TmNi8P2 (C2/m)

The starting structure is that of DyPt8P2 (C2/m), with Dy replaced by Tm, and Pt replaced by Ni.

VASP relaxed the atoms and the lattice in PBE, with PBE PAW potentials (P, Ni_pv, Tm_3), a 520 eV cutoff, Gaussian smearing of 0.1 eV and 8×8×8 k-points along the computed cell's own vectors. The spins are collinear and spin–orbit coupling is left out, so no moment has an orbital part. An atom's moment is the part within a sphere round it, so the atoms' moments needn't add up to the cell's.

Computing times, on virtual CPUs of a shared Intel Xeon server
Method | k-points | Work | Runs | Total CPU time
PBE (VASP) | 8×8×8 | 1 cell of 11 atoms, relaxed | 5 | 7.4 h
A total includes any relaxation, mostly from another method's geometry, and further runs for band edges, spin states, other properties or references, whose cells and meshes can differ.

The 4f electrons of Tm are frozen in the core, as in Tm³⁺, so no computed moment includes theirs. By Hund's rules the free ion has 7 μB, from spin and orbit together, and a crystal's field can lower that. The PBE formation energy is against the pure elements, each relaxed by the same method, and has no fitted corrections. In a test on known compounds, such values lay typically 0.05 eV per atom from measured enthalpies, and over 0.18 in one case of ten. It doesn't show whether the crystal is stable against other compounds.

The crystal is monoclinic, C2/m (No. 12), with a = 10.718 Å, b = 3.665 Å, c = 8.512 Å, β = 127.0°. These and the sites are of the conventional cell, and the computed one has 11 atoms.

Element | Site | Position | Spin moment in PBE, without the 4f electrons of Tm (μB)
P | 4i | 0.0710, 0, 0.3008 | 0.00
Ni | 4i | 0.2584, 0, 0.6147 | 0.00
Ni | 4i | 0.8184, 0, 0.1487 | 0.00
Ni | 4i | 0.1610, 0, 0.1327 | 0.00
Ni | 4i | 0.4621, 0, 0.1147 | 0.00
Tm | 2d | 0, 1/2, 1/2 | 0.00

Net spin moment of the 11-atom cell, without the 4f electrons of Tm: PBE gives 0.00 μB
Formation energy: PBE gives −0.544 eV/atom
Volume: PBE gives 12.14 Å³ per atom

In PBE the state given has no atom with a moment of 0.1 μB or more, and no gap or one of under 0.1 eV. Its spins started with sizes of 1.5 μB on Ni. The crystal was first relaxed from a start with parallel spins, and two other patterns of signs were then tried at that geometry. Both ended with much the same moments as the first. An order that wasn't tried may lie lower. The relaxation kept the symmetry of the atoms and their starting spins. Any distortions of under 0.02 Å were then averaged out.